Relaxed structures: ZrTi3Si4

In ZrTi3Si4, every Ti atom was replaced by Nb, Hf or Ta. Each began in the structure of ZrTi3Si4, and the atoms and the lattice relaxed within its symmetry.

ZrTi3Si4 (Pmm2), unstable to distortion according to a learned potential, relaxed in LDA (VASP):
{"group": "Pmm2", "cell": {"a": 3.63, "b": 7.413, "c": 4.436}, "sites": [["Si", "2g", 0, 0.2645, 0.5939], ["Si", "2h", 0.5, 0.2545, 0.0203], ["Ti", "1a", 0, 0, 0], ["Ti", "1b", 0, 0.5, 0.1002], ["Ti", "1d", 0.5, 0.5, 0.5815], ["Zr", "1c", 0.5, 0, 0.4959]]}

ZrNb3Si4 (Pmm2), unstable to distortion according to a learned potential, relaxed in LDA (VASP):
{"group": "Pmm2", "cell": {"a": 3.569, "b": 7.578, "c": 4.655}, "sites": [["Nb", "1a", 0, 0, 0.0336], ["Nb", "1b", 0, 0.5, 0.0345], ["Nb", "1d", 0.5, 0.5, 0.5324], ["Si", "2g", 0, 0.2566, 0.5726], ["Si", "2h", 0.5, 0.2524, 0.0629], ["Zr", "1c", 0.5, 0, 0.5344]]}

ZrHf3Si4 (Pmm2), unstable to distortion according to a learned potential, relaxed in LDA (VASP):
{"group": "Pmm2", "cell": {"a": 3.833, "b": 7.609, "c": 4.606}, "sites": [["Hf", "1a", 0, 0, 0.0381], ["Hf", "1b", 0, 0.5, 0.0653], ["Hf", "1d", 0.5, 0.5, 0.5652], ["Si", "2g", 0, 0.2515, 0.5514], ["Si", "2h", 0.5, 0.251, 0.0486], ["Zr", "1c", 0.5, 0, 0.5375]]}

ZrTa3Si4 (Pmm2), unstable to distortion according to a learned potential, relaxed in LDA (VASP):
{"group": "Pmm2", "cell": {"a": 3.382, "b": 7.845, "c": 4.795}, "sites": [["Si", "2g", 0, 0.2573, 0.611], ["Si", "2h", 0.5, 0.2502, 0.095], ["Ta", "1a", 0, 0, 0.9988], ["Ta", "1b", 0, 0.5, 0.9998], ["Ta", "1d", 0.5, 0.5, 0.4939], ["Zr", "1c", 0.5, 0, 0.5016]]}

ZrHf3Si4 (Pmm2), held on the lattice of ZrTi3Si4, relaxed in LDA (VASP):
{"group": "Pmm2", "cell": {"a": 3.629, "b": 7.409, "c": 4.442}, "sites": [["Hf", "1a", 0, 0, 0.05], ["Hf", "1b", 0, 0.5, 0.0517], ["Hf", "1d", 0.5, 0.5, 0.5517], ["Si", "2g", 0, 0.2512, 0.5507], ["Si", "2h", 0.5, 0.2511, 0.0507], ["Zr", "1c", 0.5, 0, 0.55]]}
